Relaxed structures: InSb

A uniaxial stress strained InSb along [1-100]. Positive strain is tensile. The atoms and the rest of the lattice relaxed, so that the only stress is the imposed one.

InSb (P63mc), -0.8% uniaxial strain along [1-100], relaxed in PBE (GPAW):
{"group": "Cmc2_1", "cell": {"a": 4.676, "b": 8.009, "c": 7.679}, "sites": [["In", "4a", 0, 0.3334, 0.9882], ["Sb", "4a", 0, 0.3318, 0.3618]]}

InSb (P63mc), +0.8% uniaxial strain along [1-100], relaxed in PBE (GPAW):
{"group": "Cmc2_1", "cell": {"a": 4.646, "b": 8.138, "c": 7.661}, "sites": [["In", "4a", 0, 0.3333, 0.9877], ["Sb", "4a", 0, 0.3347, 0.3623]]}

InSb (P63mc), +1.6% uniaxial strain along [1-100], relaxed in PBE (GPAW):
{"group": "Cmc2_1", "cell": {"a": 4.634, "b": 8.202, "c": 7.651}, "sites": [["In", "4a", 0, 0.333, 0.9874], ["Sb", "4a", 0, 0.3362, 0.3626]]}

InSb (P63mc), +1.6% uniaxial strain along [1-100], other dimensions held, relaxed in PBE (GPAW):
{"group": "Cmc2_1", "cell": {"a": 4.661, "b": 8.202, "c": 7.67}, "sites": [["In", "4a", 0, 0.3332, 0.9873], ["Sb", "4a", 0, 0.3353, 0.3627]]}
